Relaxed structures: AuAlO2

In AuAlO2, every Al atom was replaced by Sc, Ga or In. Each began in the structure of AuAlO2, and the atoms and the lattice relaxed within its symmetry.

AuAlO2 (P3m1), unstable to distortion according to a learned potential, relaxed in PBE+D3(BJ) (VASP):
{"group": "P3m1", "cell": {"a": 2.996, "c": 6.555}, "sites": [["Al", "1a", 0, 0, 0.5248], ["Au", "1c", "2/3", "1/3", 0.0283], ["O", "1a", 0, 0, 0.7834], ["O", "1c", "2/3", "1/3", 0.4334]]}

AuGaO2 (P3m1), held on the lattice of AuAlO2, relaxed in PBE+D3(BJ) (VASP):
{"group": "P3m1", "cell": {"a": 2.996, "c": 6.556}, "sites": [["Au", "1c", "2/3", "1/3", 0.0443], ["Ga", "1a", 0, 0, 0.5281], ["O", "1a", 0, 0, 0.7959], ["O", "1c", "2/3", "1/3", 0.4015]]}
